Tetragonal Sb2Sr2CaFe2O8 from first principles

This crystal was modelled from Bi2Sr2CaCu2O8 (I4/mmm) by replacing Bi by Sb, then replacing Cu by Fe.

PBE+D3(BJ): plane-wave DFT (our DFT code), gave the structure
HSE06: hybrid DFT (our DFT code), at the PBE+D3(BJ) geometry
LDA+U: plane-wave DFT (VASP; U = 4.3 eV on Fe d, U = 5.2 eV on Cu d, U = 7.5 eV on Zn d), at the PBE+D3(BJ) geometry

Computing times, on virtual CPUs of a shared Intel Xeon (Granite Rapids) server
Method | k-points | One run
PBE+D3(BJ) (our DFT code) | 8×8×8 | 1.7 min on 4 CPUs
LDA+U (VASP) | 8×8×8 | not given
r2SCAN+rVV10 (our DFT code) | 8×8×8 | 1.8 min on 8 CPUs
HSE06 (our DFT code) | 4×4×4 | 7.8 min on 12 CPUs
One run is the wall time to compute the 15-atom cell from scratch, at fixed geometry with those k-points, plus any analysis of its bands, orbitals and charges, which differs between methods.

A machine-learned potential finds that this structure, once disturbed, distorts and gains at least 95 meV per atom. The density of states is a broadened average over interpolated bands, and can be 20% or more from the value at the Fermi level itself. The spins were started parallel, and another order may lie lower.

{"space_group": "I4/mmm (No. 139)", "abc_angstrom": [3.67, 3.67, 30.755], "angles": [90, 90, 90], "sites": [["O", "4e", 0, 0, 0.1978], ["O", "8g", 0, 0.5, 0.0518], ["O", "4e", 0, 0, 0.3633], ["Ca", "2a", 0, 0, 0], ["Fe", "4e", 0, 0, 0.4522], ["Sr", "4e", 0, 0, 0.1149], ["Sb", "4e", 0, 0, 0.2987]]}

Property | PBE+D3(BJ) | HSE06 | LDA+U
Formation energy (eV/atom) | −1.851 | n/a | n/a
Spin moment per atom (μB) | 0.36 | 0.55 | 0.50
Volume per atom (Å³) | 13.81 | n/a | n/a
Density of states within 0.4 eV of E_F (states/eV per atom) | 0.30 | n/a | 0.25

It has no band gap in PBE+D3(BJ), and the states at the Fermi level are mainly Fe d.